Relaxed structures: ZnC4H2O4

The amount of P in ZnC4H2O4 was varied, by putting it in place of one C atom (next to 1 H) in cells of 66, 44 and 22 atoms. In each cell the atoms and the lattice relaxed.

ZnC4H2O4 (C2/c), relaxed in PBEsol:
{"group": "C2/c", "cell": {"a": 7.198, "b": 6.558, "c": 13.348, "beta": 96.59}, "sites": [["C", "8f", 0.2104, 0.2632, 0.0425], ["C", "8f", 0.2293, 0.3546, 0.8647], ["H", "8f", 0.0976, 0.374, 0.0463], ["O", "8f", 0.0985, 0.4839, 0.8683], ["O", "8f", 0.1932, 0.1742, 0.2146], ["Zn", "4e", 0, 0.363, 0.25]]}

ZnC4H2O4 (C2/c), relaxed in r2SCAN:
{"group": "C2/c", "cell": {"a": 7.246, "b": 6.528, "c": 13.339, "beta": 97.49}, "sites": [["C", "8f", 0.2109, 0.2632, 0.0422], ["C", "8f", 0.2303, 0.3577, 0.8651], ["H", "8f", 0.1012, 0.3742, 0.0454], ["O", "8f", 0.1004, 0.4866, 0.8678], ["O", "8f", 0.191, 0.1688, 0.213], ["Zn", "4e", 0, 0.3568, 0.25]]}

ZnC4H2O4 (C2/c), relaxed in HSE06:
{"group": "C2/c", "cell": {"a": 7.284, "b": 6.581, "c": 13.407, "beta": 97.38}, "sites": [["C", "8f", 0.2107, 0.2628, 0.0416], ["C", "8f", 0.2314, 0.3556, 0.8654], ["H", "8f", 0.1007, 0.3723, 0.0444], ["O", "8f", 0.1029, 0.483, 0.8672], ["O", "8f", 0.1894, 0.1733, 0.2112], ["Zn", "4e", 0, 0.3602, 0.25]]}

ZnC4H2O4 (C2/c), relaxed in HISS:
{"group": "C2/c", "cell": {"a": 7.27, "b": 6.53, "c": 13.331, "beta": 97.63}, "sites": [["C", "8f", 0.2108, 0.2632, 0.0414], ["C", "8f", 0.2316, 0.3564, 0.8654], ["H", "8f", 0.1014, 0.3732, 0.0442], ["O", "8f", 0.1028, 0.4833, 0.8666], ["O", "8f", 0.1881, 0.1718, 0.2105], ["Zn", "4e", 0, 0.3574, 0.25]]}

P substituting for C (next to 1 H) in ZnC4H2O4 (C2/c), 4.17% P, spin-polarized, relaxed in PBEsol:
66
Lattice="7.1284 0.0107 0.3325 -3.5524 9.8856 -0.09 -1.8499 0.0985 13.402" pbc="T T T"
C 1.336 1.633 0.606
H 0.544 2.388 0.627
C 4.944 5.008 0.819
H 4.136 5.745 0.846
H 0.829 9.761 0.892
P 2.17 9.314 1.06
O -0.92 3.44 1.728
O 2.52 0.028 1.873
C 1.626 0.938 1.88
C 5.255 4.292 2.077
O 2.865 7.024 2.194
C 1.976 7.919 2.273
O 1.019 1.255 2.946
O 4.585 4.512 3.13
O 1.07 7.948 3.145
Zn -0.451 2.488 3.349
Zn -0.503 9.106 3.461
Zn 3.174 5.75 3.638
O -1.857 7.774 3.899
O 1.662 4.561 3.954
O 5.188 1.276 4.086
O -0.001 3.48 4.949
C -2.541 7.531 4.938
C 0.943 4.332 4.974
O 3.471 0.292 5.097
C 4.449 1.105 5.102
O 3.672 6.658 5.278
H -1.595 2.557 6.018
C 1.186 5.06 6.24
H 1.996 5.797 6.243
C -2.296 8.282 6.188
H -1.497 9.031 6.175
C 4.708 1.848 6.356
C 0.462 4.838 7.345
C -3.028 8.075 7.29
H -0.347 4.1 7.353
H 3.153 0.922 7.465
C 3.976 1.644 7.459
H 3.299 7.34 7.63
O -1.923 3.188 8.407
C -2.803 8.839 8.539
O -1.871 9.706 8.536
C 0.715 5.571 8.61
O 1.651 6.433 8.614
C 4.242 2.368 8.724
O 0.015 5.335 9.638
O -3.525 8.622 9.556
O 3.523 2.155 9.742
Zn -1.464 4.113 10.047
Zn 2.127 0.842 10.202
Zn 2.081 7.424 10.224
O -2.927 5.354 10.467
O 0.61 2.026 10.597
O 0.629 8.668 10.584
C -0.09 2.24 11.63
O -1.034 3.095 11.639
C 0.193 9.104 11.703
O 2.802 0.092 11.836
C 3.496 5.585 11.827
O 2.533 6.416 11.823
H -2.537 4.126 12.746
C -3.349 4.861 12.762
H 0.979 0.749 12.854
C 0.176 1.494 12.884
H 1.494 7.86 12.958
C 0.721 8.636 12.959

P substituting for C (next to 1 H) in ZnC4H2O4 (C2/c), 4.17% P, spin-polarized, relaxed in HSE06:
66
Lattice="7.1095 0.0078 0.2815 -3.55 10.1269 -0.0196 -1.9457 0.1625 13.5038" pbc="T T T"
C 1.369 1.735 0.619
H 0.602 2.497 0.629
C 4.929 5.137 0.796
H 4.139 5.877 0.812
H 0.839 9.919 0.881
P 2.164 9.489 1.058
O -0.964 3.572 1.79
O 2.492 0.121 1.917
C 1.632 1.043 1.907
C 5.225 4.438 2.072
O 2.786 7.195 2.218
C 1.94 8.117 2.287
O 1.017 1.391 2.943
O 4.566 4.707 3.106
O 1.056 8.202 3.164
Zn -0.458 2.609 3.405
Zn -0.501 9.376 3.545
Zn 3.158 5.94 3.675
O 1.658 4.734 4.05
O -1.865 8.049 4.022
O 5.173 1.382 4.14
O 0.012 3.618 5.001
C 0.928 4.481 5.041
C -2.548 7.765 5.036
O 3.501 0.323 5.114
C 4.436 1.167 5.134
O 3.683 6.869 5.307
H -1.641 2.622 6.126
C 1.138 5.212 6.316
H 1.936 5.942 6.334
C -2.337 8.515 6.299
H -1.549 9.256 6.303
C 4.657 1.915 6.396
H -0.407 4.263 7.384
C 0.391 4.993 7.393
C -3.092 8.312 7.373
H 3.092 0.998 7.459
C 3.902 1.715 7.472
H 3.229 7.579 7.646
O -2.049 3.283 8.501
C -2.902 9.078 8.631
O -2.013 9.97 8.644
C 4.13 2.441 8.747
C 0.612 5.726 8.667
O 1.517 6.603 8.686
O -3.621 8.82 9.625
O 3.407 2.192 9.739
O -0.089 5.457 9.671
Zn -1.561 4.228 10.132
Zn 2.012 0.878 10.235
Zn 1.978 7.604 10.291
O -3.025 5.462 10.611
O 0.508 2.064 10.712
O 0.522 8.847 10.701
C -0.168 2.339 11.731
O -1.079 3.211 11.723
C 0.082 9.308 11.792
O -0.831 10.192 11.821
C 3.392 5.737 11.904
O 2.464 6.589 11.885
H -2.658 4.291 12.899
C -3.448 5.03 12.905
H 0.865 0.863 12.986
C 0.095 1.622 13.007
H 1.347 8.063 13.067
C 0.594 8.84 13.064

P substituting for C (next to 1 H) in ZnC4H2O4 (C2/c), 4.17% P, spin-polarized, relaxed in HISS:
66
Lattice="7.1501 0.0049 0.2777 -3.5736 9.9686 -0.0268 -1.96 0.1498 13.4307" pbc="T T T"
C 1.381 1.714 0.62
H 0.615 2.469 0.628
C 4.961 5.06 0.783
H 4.169 5.789 0.793
H 0.827 9.754 0.862
P 2.151 9.356 1.043
O -0.975 3.518 1.79
O 2.511 0.122 1.922
C 1.638 1.021 1.903
C 5.244 4.359 2.054
O 2.786 7.074 2.193
C 1.936 7.985 2.254
O 1.001 1.349 2.923
O 4.559 4.607 3.066
O 1.047 8.051 3.119
Zn -0.474 2.54 3.383
Zn -0.504 9.194 3.515
Zn 3.155 5.823 3.636
O 1.66 4.641 4.028
O -1.876 7.901 3.997
O 5.208 1.333 4.128
O -0.003 3.559 4.958
C 0.922 4.399 5.006
C -2.584 7.641 4.991
O 3.526 0.298 5.08
C 4.465 1.125 5.109
O 3.675 6.768 5.247
H -1.65 2.57 6.102
C -2.377 8.395 6.246
H -1.599 9.137 6.247
C 1.138 5.124 6.278
H 1.933 5.848 6.295
C 4.691 1.866 6.369
H -0.395 4.173 7.34
C 0.4 4.897 7.349
C -3.121 8.182 7.316
H 3.132 0.954 7.422
C 3.94 1.665 7.435
H 3.25 7.445 7.59
O -2.046 3.212 8.474
C 0.626 5.625 8.618
O 1.544 6.476 8.647
C -2.929 8.945 8.569
O -2.034 9.82 8.59
C 4.166 2.39 8.705
O -3.658 8.7 9.55
O -0.091 5.377 9.607
O 3.425 2.16 9.679
Zn -1.561 4.177 10.081
Zn 2.021 0.883 10.176
Zn 1.999 7.494 10.226
O -3.018 5.391 10.565
O 0.537 8.708 10.636
O 0.531 2.047 10.674
C -0.162 2.307 11.677
O -1.079 3.16 11.658
C 0.069 9.15 11.712
O -0.857 10.008 11.732
C 3.425 5.651 11.837
O 2.493 6.485 11.807
H -2.669 4.221 12.838
C -3.461 4.95 12.839
H 0.865 0.839 12.931
C 0.096 1.592 12.949
H 1.324 7.915 12.99
C 0.574 8.686 12.985

P substituting for C (next to 1 H) in ZnC4H2O4 (C2/c), 6.25% P, spin-polarized, relaxed in PBEsol:
44
Lattice="0.0132 6.6283 0.0764 -7.0829 -0.0176 -0.3215 1.6847 3.4724 13.6432" pbc="T T T"
C -5.789 1.602 0.289
H -6.581 2.357 0.317
H -2.73 6.463 0.694
P -1.391 6.009 0.855
C -5.479 0.903 1.556
O -4.56 6.636 1.617
O -0.722 3.71 1.988
C -1.586 4.629 2.083
O -6.082 1.199 2.631
O -2.464 4.689 2.982
Zn -4.039 5.841 3.308
Zn -0.41 2.458 3.45
O -5.394 4.498 3.718
O -1.941 1.293 3.795
C -6.087 4.255 4.751
O -3.632 6.905 4.867
C -2.664 7.729 4.889
O 0.087 3.381 5.078
C -5.861 5.016 5.998
H -5.061 5.763 5.993
C -2.425 1.833 6.075
H -1.612 2.566 6.073
H -3.934 7.486 7.264
C -3.128 8.228 7.26
H -0.339 4.104 7.419
C 0.468 4.844 7.41
O -5.451 6.453 8.336
C -2.879 2.311 8.46
O -1.962 3.192 8.466
C 0.68 5.626 8.649
O -0.072 5.449 9.649
O -3.541 8.662 9.57
Zn -5.053 7.452 9.947
Zn -1.495 4.152 10.079
O -3.005 5.336 10.506
O 0.576 8.715 10.623
C -3.689 5.574 11.543
O -4.622 6.439 11.552
O -0.834 3.378 11.709
C 0.137 9.148 11.742
H -2.614 4.095 12.775
C -3.418 4.839 12.803
H 1.451 7.917 12.996
C 0.679 8.693 12.998

P substituting for C (next to 1 H) in ZnC4H2O4 (C2/c), 6.25% P, spin-polarized, relaxed in HSE06:
44
Lattice="0.0004 6.7237 0.0891 -7.149 -0.0049 -0.2996 1.6463 3.5439 13.7648" pbc="T T T"
C -5.797 1.702 0.326
H -6.571 2.458 0.335
H -2.791 6.459 0.648
P -1.459 6.058 0.832
C -5.524 1.013 1.614
O -4.634 6.844 1.718
O -0.815 3.784 2.019
C -1.662 4.707 2.086
O -6.162 1.327 2.647
O -2.531 4.803 2.977
Zn -4.087 5.972 3.373
Zn -0.439 2.553 3.493
O -5.465 4.651 3.826
O -1.951 1.366 3.899
C -6.167 4.381 4.831
O -3.636 7.034 4.937
C -2.692 7.867 4.978
O 0.085 3.502 5.111
C -5.952 5.121 6.098
H -5.149 5.845 6.113
C -2.464 1.869 6.164
H -1.662 2.594 6.177
H -3.993 7.63 7.327
C -3.196 8.362 7.339
H -0.378 4.215 7.451
C 0.43 4.934 7.465
C -2.959 2.345 8.536
O -5.573 6.522 8.461
O -2.065 3.232 8.561
C 0.632 5.693 8.726
O -3.641 8.767 9.632
O -0.129 5.488 9.699
Zn -5.137 7.54 10.061
Zn -1.561 4.204 10.169
O -3.057 5.388 10.678
O 0.544 8.783 10.749
C -3.737 5.674 11.691
O -4.651 6.542 11.671
O -0.874 3.354 11.762
C 0.069 9.225 11.833
H -2.699 4.22 12.964
C -3.475 4.973 12.977
H 1.343 8.008 13.127
C 0.579 8.773 13.112

P substituting for C (next to 1 H) in ZnC4H2O4 (C2/c), 6.25% P, spin-polarized, relaxed in HISS:
44
Lattice="0.0001 6.6863 0.0831 -7.1188 -0.0044 -0.2789 1.6032 3.5129 13.6785" pbc="T T T"
C -5.778 1.693 0.335
H -6.549 2.444 0.341
H -2.775 6.424 0.653
P -1.449 6.036 0.839
C -5.513 1.004 1.619
O -4.63 6.803 1.722
O -0.827 3.757 2.004
C -1.661 4.683 2.07
O -6.154 1.321 2.64
O -2.53 4.777 2.953
Zn -4.079 5.919 3.355
Zn -0.458 2.528 3.463
O -5.456 4.622 3.819
O -1.959 1.357 3.883
C -6.162 4.354 4.812
O -3.633 6.986 4.904
C -2.699 7.817 4.947
O 0.062 3.484 5.065
C -2.473 1.856 6.134
H -1.68 2.583 6.144
C -5.95 5.094 6.074
H -5.157 5.82 6.087
H -3.984 7.569 7.285
C -3.197 8.303 7.295
H -0.389 4.176 7.402
C 0.41 4.897 7.413
O -5.572 6.479 8.429
C -2.964 2.323 8.493
O -2.076 3.205 8.523
C 0.61 5.653 8.668
O -0.149 5.447 9.633
O -3.648 8.709 9.573
Zn -5.132 7.499 10.01
Zn -1.577 4.188 10.111
O -3.063 5.35 10.632
O 0.526 8.725 10.689
C -3.747 5.635 11.633
O -4.652 6.501 11.606
O -0.893 3.325 11.689
C 0.043 9.165 11.759
H -2.722 4.185 12.905
C -3.494 4.934 12.914
C 0.543 8.711 13.039
H 1.295 7.942 13.054

P substituting for C (next to 1 H) in ZnC4H2O4 (C2/c), 12.5% P, spin-polarized, relaxed in PBEsol:
22
Lattice="3.6058 -3.3128 0.0926 3.5808 3.2865 0.1216 -2.0878 0.0668 13.6056" pbc="T T T"
H 4.033 -0.642 0.66
P 5.398 -0.912 0.931
O 2.572 0.175 2.068
C 1.675 1.067 2.118
O 0.816 1.141 3.037
Zn 2.959 -0.957 3.607
O 5.099 1.09 4.135
O 3.443 0.051 5.184
C 4.39 0.9 5.172
C 1.064 -1.622 6.29
H 1.881 -0.893 6.272
H 3.098 0.751 7.543
C 3.914 1.481 7.518
C 0.587 -1.04 8.643
O 1.536 -0.193 8.628
O 3.455 2.046 9.788
Zn 1.986 0.802 10.233
O 4.105 -1.302 10.705
C 3.549 -0.964 11.8
O 2.596 -0.097 11.826
H 1.173 1.071 13.005
C 0.338 1.779 12.977

P substituting for C (next to 1 H) in ZnC4H2O4 (C2/c), 12.5% P, spin-polarized, relaxed in HSE06:
22
Lattice="3.6412 -3.3383 0.0699 3.6135 3.3113 0.1681 -2.0681 0.2101 13.8086" pbc="T T T"
H 3.994 -0.841 0.601
P 5.368 -0.9 0.884
O 2.633 0.324 2.166
C 1.716 1.178 2.175
O 4.513 -2.053 3.161
Zn 3.063 -0.825 3.694
O 5.23 1.245 4.304
O 3.579 0.167 5.285
C 4.508 1.017 5.307
C 1.125 -1.553 6.403
H 1.946 -0.849 6.416
H 3.155 0.873 7.634
C 3.975 1.578 7.644
C 0.589 -0.991 8.744
O 1.525 -0.148 8.768
O 3.471 2.091 9.901
Zn 2.003 0.844 10.376
O 0.517 2.042 10.834
C 3.59 -0.925 11.964
O 2.638 -0.08 11.957
C 0.34 1.899 13.196
H 1.189 1.232 13.265

P substituting for C (next to 1 H) in ZnC4H2O4 (C2/c), 12.5% P, spin-polarized, relaxed in HISS:
22
Lattice="3.6312 -3.3101 0.0586 3.6038 3.284 0.1713 -2.0758 0.2396 13.7433" pbc="T T T"
H 3.985 -0.839 0.594
P 5.35 -0.871 0.873
O 2.633 0.339 2.163
C 1.721 1.188 2.167
O 4.512 -2.016 3.138
Zn 3.062 -0.815 3.67
O 5.225 1.247 4.292
O 3.569 0.18 5.249
C 4.496 1.022 5.28
C 1.115 -1.521 6.368
H 1.928 -0.818 6.382
H 3.143 0.873 7.589
C 3.956 1.578 7.6
C 0.573 -0.966 8.693
O 1.506 -0.132 8.727
O 3.439 2.092 9.84
Zn 1.981 0.864 10.316
O 0.502 2.038 10.793
C 3.562 -0.898 11.899
O 2.614 -0.062 11.885
C 0.322 1.909 13.144
H 1.161 1.24 13.214
